Relaxed structures: ScAu2Al

One point defect at a time was put into ScAu2Al: Al vacancy; Al-on-Sc antisite; Au vacancy. The perfect cell has 32 atoms. Its lattice was held, and the atoms relaxed.

A neutral Al vacancy in ScAu2Al (Fm-3m), 32-atom cell, relaxed in r2SCAN:
{"group": "Fm-3m", "cell": {"a": 13.097}, "sites": [["Al", "4a", 0, 0, 0], ["Al", "24d", 0, 0.25, 0.25], ["Au", "32f", 0.123, 0.123, 0.123], ["Au", "32f", 0.1272, 0.1272, 0.3728], ["Sc", "8c", 0.25, 0.25, 0.25], ["Sc", "24e", 0, 0, 0.2539]]}

A neutral Al vacancy in ScAu2Al (Fm-3m), 32-atom cell, relaxed in PBEsol:
{"group": "Fm-3m", "cell": {"a": 13.017}, "sites": [["Al", "4a", 0, 0, 0], ["Al", "24d", 0, 0.25, 0.25], ["Au", "32f", 0.1232, 0.1232, 0.1232], ["Au", "32f", 0.1267, 0.1267, 0.3733], ["Sc", "8c", 0.25, 0.25, 0.25], ["Sc", "24e", 0, 0, 0.2538]]}

A neutral Al vacancy in ScAu2Al (Fm-3m), 32-atom cell, relaxed in r2SCAN+D3(BJ):
{"group": "Fm-3m", "cell": {"a": 13.019}, "sites": [["Al", "4a", 0, 0, 0], ["Al", "24d", 0, 0.25, 0.25], ["Au", "32f", 0.1232, 0.1232, 0.1232], ["Au", "32f", 0.1265, 0.1265, 0.3735], ["Sc", "8c", 0.25, 0.25, 0.25], ["Sc", "24e", 0, 0, 0.2535]]}

A neutral Al-on-Sc antisite in ScAu2Al (Fm-3m), 32-atom cell, relaxed in r2SCAN:
{"group": "Fm-3m", "cell": {"a": 13.097}, "sites": [["Al", "4a", 0, 0, 0], ["Al", "8c", 0.25, 0.25, 0.25], ["Al", "24e", 0, 0, 0.2548], ["Au", "32f", 0.117, 0.117, 0.117], ["Au", "32f", 0.1272, 0.1272, 0.3728], ["Sc", "4b", 0, 0, 0.5], ["Sc", "24d", 0, 0.25, 0.25]]}

A neutral Al-on-Sc antisite in ScAu2Al (Fm-3m), 32-atom cell, relaxed in PBEsol:
{"group": "Fm-3m", "cell": {"a": 13.017}, "sites": [["Al", "4a", 0, 0, 0], ["Al", "8c", 0.25, 0.25, 0.25], ["Al", "24e", 0, 0, 0.2547], ["Au", "32f", 0.1178, 0.1178, 0.1178], ["Au", "32f", 0.1269, 0.1269, 0.3731], ["Sc", "4b", 0, 0, 0.5], ["Sc", "24d", 0, 0.25, 0.25]]}

A neutral Al-on-Sc antisite in ScAu2Al (Fm-3m), 32-atom cell, relaxed in r2SCAN+D3(BJ):
{"group": "Fm-3m", "cell": {"a": 13.019}, "sites": [["Al", "4a", 0, 0, 0], ["Al", "8c", 0.25, 0.25, 0.25], ["Al", "24e", 0, 0, 0.2546], ["Au", "32f", 0.1174, 0.1174, 0.1174], ["Au", "32f", 0.127, 0.127, 0.373], ["Sc", "4b", 0, 0, 0.5], ["Sc", "24d", 0, 0.25, 0.25]]}

A neutral Au vacancy in ScAu2Al (Fm-3m), 32-atom cell, relaxed in r2SCAN:
{"group": "F-43m", "cell": {"a": 13.097}, "sites": [["Al", "16e", 0.1242, 0.1242, 0.3758], ["Al", "16e", 0.1264, 0.1264, 0.8736], ["Au", "4b", 0, 0, 0.5], ["Au", "4c", 0.25, 0.25, 0.25], ["Au", "4d", 0.25, 0.25, 0.75], ["Au", "24f", 0, 0, 0.2426], ["Au", "24g", 0.0049, 0.25, 0.25], ["Sc", "16e", 0.1204, 0.1204, 0.1204], ["Sc", "16e", 0.1249, 0.1249, 0.6249]]}

A neutral Au vacancy in ScAu2Al (Fm-3m), 32-atom cell, relaxed in PBEsol:
{"group": "F-43m", "cell": {"a": 13.017}, "sites": [["Al", "16e", 0.1246, 0.1246, 0.3754], ["Al", "16e", 0.1261, 0.1261, 0.8739], ["Au", "4b", 0, 0, 0.5], ["Au", "4c", 0.25, 0.25, 0.25], ["Au", "4d", 0.25, 0.25, 0.75], ["Au", "24f", 0, 0, 0.245], ["Au", "24g", 0.0049, 0.25, 0.25], ["Sc", "16e", 0.1198, 0.1198, 0.1198], ["Sc", "16e", 0.1251, 0.1251, 0.6251]]}

A neutral Au vacancy in ScAu2Al (Fm-3m), 32-atom cell, relaxed in r2SCAN+D3(BJ):
{"group": "F-43m", "cell": {"a": 13.019}, "sites": [["Al", "16e", 0.1243, 0.1243, 0.3757], ["Al", "16e", 0.1262, 0.1262, 0.8738], ["Au", "4b", 0, 0, 0.5], ["Au", "4c", 0.25, 0.25, 0.25], ["Au", "4d", 0.25, 0.25, 0.75], ["Au", "24f", 0, 0, 0.2433], ["Au", "24g", 0.005, 0.25, 0.25], ["Sc", "16e", 0.12, 0.12, 0.12], ["Sc", "16e", 0.125, 0.125, 0.625]]}
